Relaxed structures: Fe7Ni

In Fe7Ni, every Ni atom was replaced by Mn or Pt. Each began in the structure of Fe7Ni, and the atoms and the lattice relaxed within its symmetry.

Fe7Pt (Cmmm), spin-polarized, relaxed in PBEsol (VASP):
{"group": "Cmmm", "cell": {"a": 2.856, "b": 4.134, "c": 15.895}, "sites": [["Fe", "2d", 0, 0, 0.5], ["Fe", "4k", 0, 0, 0.2586], ["Fe", "4l", 0, 0.5, 0.1373], ["Fe", "4l", 0, 0.5, 0.3797], ["Pt", "2a", 0, 0, 0]]}

Fe7Pt (Cmmm), held on the lattice of Fe7Ni, spin-polarized, relaxed in PBEsol (VASP):
{"group": "Cmmm", "cell": {"a": 2.806, "b": 3.929, "c": 15.727}, "sites": [["Fe", "2d", 0, 0, 0.5], ["Fe", "4k", 0, 0, 0.2581], ["Fe", "4l", 0, 0.5, 0.1371], ["Fe", "4l", 0, 0.5, 0.3793], ["Pt", "2a", 0, 0, 0]]}
